Relaxed structures: In2GaPAs2

Films of In2GaPAs2 with (010) faces were cut to different thicknesses. Each has the bulk's composition, and bare surfaces. Indices refer to the conventional cell of the ordered crystal (Imm2). On the tetragonal axes of the simpler crystal in which P and As aren't told apart, (010) is of the type {100}. The in-plane lattice was held at the bulk's, and all atoms relaxed.

The (010) surface of In2GaPAs2 (Imm2), 4.2 Å film, relaxed in PBEsol (VASP):
12
Lattice="4.1383 0 0 0 17.6809 0 0 0 15.0786" pbc="T T F"
As 2.069 14.183 5.732
As 2.069 3.219 5.78
In 0 1.854 6.523
Ga 2.069 16.332 6.801
In 0 13.438 7.113
P 0 17.277 7.521
P 2.069 8.437 7.558
In 2.069 4.598 7.966
Ga 0 7.491 8.277
In 2.069 10.694 8.555
As 0 5.343 9.347
As 0 12.06 9.298

The (010) surface of In2GaPAs2 (Imm2), 6.2 Å film, relaxed in PBEsol (VASP):
18
Lattice="4.1383 0 0 0 17.6809 0 0 0 17.1572" pbc="T T F"
As 2.069 2.949 6.163
P 2.069 8.67 6.325
As 2.069 15.014 6.293
In 0 1.56 6.854
Ga 0 7.597 6.919
In 0 13.574 6.859
In 2.069 4.128 8.579
As 0 5.784 8.579
In 2.069 9.936 8.579
As 0 11.575 8.579
Ga 2.069 16.037 8.579
P 0 17.363 8.579
Ga 0 7.597 10.239
In 0 1.56 10.303
In 0 13.574 10.298
P 2.069 8.67 10.832
As 2.069 15.014 10.865
As 2.069 2.949 10.994

The (010) surface of In2GaPAs2 (Imm2), 8.3 Å film, relaxed in PBEsol (VASP):
24
Lattice="4.1383 0 0 0 17.6809 0 0 0 19.2358" pbc="T T F"
As 2.069 2.885 6.151
P 2.069 8.624 6.251
As 2.069 15.084 6.315
In 0 1.602 7.045
Ga 0 7.626 6.962
In 0 13.698 7.013
In 2.069 4.273 8.396
In 2.069 10.051 8.367
Ga 2.069 16.147 8.537
As 0 5.874 8.647
As 0 11.642 8.587
P 0 17.421 8.732
P 2.069 8.58 10.504
As 2.069 2.801 10.648
As 2.069 14.714 10.589
Ga 0 7.306 10.698
In 0 13.114 10.84
In 0 1.21 10.869
In 2.069 4.858 12.223
In 2.069 10.442 12.191
Ga 2.069 16.467 12.273
As 0 6.243 12.921
P 0 17.465 12.985
As 0 11.725 13.085
